Relaxed structures: Ti2MoPd3Ge3

In Ti2MoPd3Ge3, every Mo atom was replaced by V, Ta or W. Each began in the structure of Ti2MoPd3Ge3, and the atoms and the lattice relaxed within its symmetry.

Ti2MoPd3Ge3 (Amm2), relaxed in PBEsol (our DFT code):
{"group": "Amm2", "cell": {"a": 3.734, "b": 11.172, "c": 6.522}, "sites": [["Ge", "2a", 0, 0, 0.9867], ["Ge", "4e", 0.5, 0.1594, 0.5032], ["Mo", "2a", 0, 0, 0.5884], ["Pd", "2b", 0.5, 0, 0.2459], ["Pd", "4e", 0.5, 0.1348, 0.8764], ["Ti", "4d", 0, 0.2054, 0.2099]]}

Ti2MoPd3Ge3 (Amm2), relaxed in BEEF-vdW (VASP):
{"group": "Amm2", "cell": {"a": 3.774, "b": 11.385, "c": 6.648}, "sites": [["Ge", "2a", 0, 0, 0.9859], ["Ge", "4e", 0.5, 0.159, 0.5034], ["Mo", "2a", 0, 0, 0.5894], ["Pd", "2b", 0.5, 0, 0.2458], ["Pd", "4e", 0.5, 0.1359, 0.8763], ["Ti", "4d", 0, 0.2049, 0.2097]]}

Ti2MoPd3Ge3 (Amm2), relaxed in LDA (VASP):
{"group": "Amm2", "cell": {"a": 3.707, "b": 11.099, "c": 6.474}, "sites": [["Ge", "2a", 0, 0, 0.9873], ["Ge", "4e", 0.5, 0.1598, 0.503], ["Mo", "2a", 0, 0, 0.5884], ["Pd", "2b", 0.5, 0, 0.2462], ["Pd", "4e", 0.5, 0.1348, 0.8763], ["Ti", "4d", 0, 0.2052, 0.2097]]}

Ti2MoPd3Ge3 (Amm2), relaxed in r2SCAN+SOC (our DFT code):
{"group": "Amm2", "cell": {"a": 3.766, "b": 11.233, "c": 6.553}, "sites": [["Ge", "2a", 0, 0, 0.9837], ["Ge", "4e", 0.5, 0.1583, 0.5038], ["Mo", "2a", 0, 0, 0.5882], ["Pd", "2b", 0.5, 0, 0.2445], ["Pd", "4e", 0.5, 0.1365, 0.8772], ["Ti", "4d", 0, 0.2048, 0.2107]]}

Ti2MoPd3Ge3 (Amm2), relaxed in HSE03 (our DFT code):
{"group": "Amm2", "cell": {"a": 3.771, "b": 11.191, "c": 6.533}, "sites": [["Ge", "2a", 0, 0, 0.9798], ["Ge", "4e", 0.5, 0.157, 0.5043], ["Mo", "2a", 0, 0, 0.587], ["Pd", "2b", 0.5, 0, 0.2433], ["Pd", "4e", 0.5, 0.1374, 0.8774], ["Ti", "4d", 0, 0.2051, 0.2133]]}

Ti2MoPd3Ge3 (Amm2), relaxed in HSE06 (our DFT code):
{"group": "Amm2", "cell": {"a": 3.78, "b": 11.168, "c": 6.517}, "sites": [["Ge", "2a", 0, 0, 0.978], ["Ge", "4e", 0.5, 0.1565, 0.5046], ["Mo", "2a", 0, 0, 0.5863], ["Pd", "2b", 0.5, 0, 0.2424], ["Pd", "4e", 0.5, 0.1378, 0.8778], ["Ti", "4d", 0, 0.2051, 0.2143]]}

Ti2VPd3Ge3 (Amm2), not the ground state, relaxed in PBEsol (our DFT code) (doubtful):
{"group": "Amm2", "cell": {"a": 3.678, "b": 11.235, "c": 6.514}, "sites": [["Ge", "2a", 0, 0, 0.9876], ["Ge", "4e", 0.5, 0.1593, 0.5035], ["Pd", "2b", 0.5, 0, 0.2497], ["Pd", "4e", 0.5, 0.1343, 0.8759], ["Ti", "4d", 0, 0.2058, 0.2082], ["V", "2a", 0, 0, 0.5874]]}

Ti2VPd3Ge3 (Amm2), not the ground state, relaxed in r2SCAN+SOC (our DFT code) (doubtful):
{"group": "Amm2", "cell": {"a": 3.712, "b": 11.304, "c": 6.537}, "sites": [["Ge", "2a", 0, 0, 0.985], ["Ge", "4e", 0.5, 0.1581, 0.504], ["Pd", "2b", 0.5, 0, 0.2483], ["Pd", "4e", 0.5, 0.136, 0.8773], ["Ti", "4d", 0, 0.2058, 0.2082], ["V", "2a", 0, 0, 0.5877]]}

Ti2VPd3Ge3 (Amm2), not the ground state, relaxed in HSE03 (our DFT code) (doubtful):
{"group": "Amm2", "cell": {"a": 3.704, "b": 11.312, "c": 6.509}, "sites": [["Ge", "2a", 0, 0, 0.0195], ["Ge", "4e", 0.5, 0.1558, 0.4952], ["Pd", "2b", 0.5, 0, 0.7542], ["Pd", "4e", 0.5, 0.1382, 0.1196], ["Ti", "4d", 0, 0.2066, 0.7923], ["V", "2a", 0, 0, 0.4121]]}

Ti2VPd3Ge3 (Amm2), not the ground state, relaxed in HSE06 (our DFT code) (doubtful):
{"group": "Amm2", "cell": {"a": 3.713, "b": 11.311, "c": 6.484}, "sites": [["Ge", "2a", 0, 0, 0.0225], ["Ge", "4e", 0.5, 0.1545, 0.4948], ["Pd", "2b", 0.5, 0, 0.7564], ["Pd", "4e", 0.5, 0.1394, 0.1168], ["Ti", "4d", 0, 0.2076, 0.7931], ["V", "2a", 0, 0, 0.4118]]}

Ti2TaPd3Ge3 (Amm2), relaxed in BEEF-vdW (VASP):
{"group": "Amm2", "cell": {"a": 3.771, "b": 11.481, "c": 6.676}, "sites": [["Ge", "2a", 0, 0, 0.9974], ["Ge", "4e", 0.5, 0.1663, 0.5006], ["Pd", "2b", 0.5, 0, 0.2549], ["Pd", "4e", 0.5, 0.1312, 0.8715], ["Ta", "2a", 0, 0, 0.5864], ["Ti", "4d", 0, 0.2058, 0.2086]]}

Ti2TaPd3Ge3 (Amm2), relaxed in LDA (VASP):
{"group": "Amm2", "cell": {"a": 3.704, "b": 11.202, "c": 6.506}, "sites": [["Ge", "2a", 0, 0, 0.9988], ["Ge", "4e", 0.5, 0.167, 0.5002], ["Pd", "2b", 0.5, 0, 0.2549], ["Pd", "4e", 0.5, 0.1303, 0.8715], ["Ta", "2a", 0, 0, 0.5861], ["Ti", "4d", 0, 0.2063, 0.2084]]}

Ti2TaPd3Ge3 (Amm2), relaxed in r2SCAN+SOC (our DFT code):
{"group": "Amm2", "cell": {"a": 3.76, "b": 11.333, "c": 6.587}, "sites": [["Ge", "2a", 0, 0, 0.9968], ["Ge", "4e", 0.5, 0.166, 0.5008], ["Pd", "2b", 0.5, 0, 0.2543], ["Pd", "4e", 0.5, 0.1314, 0.872], ["Ta", "2a", 0, 0, 0.5861], ["Ti", "4d", 0, 0.206, 0.2087]]}

Ti2TaPd3Ge3 (Amm2), relaxed in HSE03 (our DFT code):
{"group": "Amm2", "cell": {"a": 3.749, "b": 11.342, "c": 6.579}, "sites": [["Ge", "2a", 0, 0, 0.9968], ["Ge", "4e", 0.5, 0.1658, 0.5006], ["Pd", "2b", 0.5, 0, 0.2541], ["Pd", "4e", 0.5, 0.1321, 0.872], ["Ta", "2a", 0, 0, 0.5856], ["Ti", "4d", 0, 0.2061, 0.2091]]}

Ti2TaPd3Ge3 (Amm2), relaxed in HSE06 (our DFT code):
{"group": "Amm2", "cell": {"a": 3.746, "b": 11.333, "c": 6.572}, "sites": [["Ge", "2a", 0, 0, 0.9968], ["Ge", "4e", 0.5, 0.1658, 0.5006], ["Pd", "2b", 0.5, 0, 0.2542], ["Pd", "4e", 0.5, 0.1322, 0.872], ["Ta", "2a", 0, 0, 0.5857], ["Ti", "4d", 0, 0.206, 0.2091]]}

Ti2WPd3Ge3 (Amm2), relaxed in r2SCAN+SOC (our DFT code):
{"group": "Amm2", "cell": {"a": 3.77, "b": 11.207, "c": 6.554}, "sites": [["Ge", "2a", 0, 0, 0.9842], ["Ge", "4e", 0.5, 0.1596, 0.5038], ["Pd", "2b", 0.5, 0, 0.2461], ["Pd", "4e", 0.5, 0.1356, 0.8759], ["Ti", "4d", 0, 0.2039, 0.212], ["W", "2a", 0, 0, 0.5862]]}

Ti2WPd3Ge3 (Amm2), relaxed in HSE03 (our DFT code):
{"group": "Amm2", "cell": {"a": 3.759, "b": 11.192, "c": 6.548}, "sites": [["Ge", "2a", 0, 0, 0.9828], ["Ge", "4e", 0.5, 0.1591, 0.5039], ["Pd", "2b", 0.5, 0, 0.2459], ["Pd", "4e", 0.5, 0.1362, 0.8754], ["Ti", "4d", 0, 0.2038, 0.2135], ["W", "2a", 0, 0, 0.5857]]}

Ti2WPd3Ge3 (Amm2), relaxed in HSE06 (our DFT code):
{"group": "Amm2", "cell": {"a": 3.757, "b": 11.179, "c": 6.542}, "sites": [["Ge", "2a", 0, 0, 0.9825], ["Ge", "4e", 0.5, 0.1591, 0.5039], ["Pd", "2b", 0.5, 0, 0.2458], ["Pd", "4e", 0.5, 0.1362, 0.8753], ["Ti", "4d", 0, 0.2037, 0.2138], ["W", "2a", 0, 0, 0.5856]]}
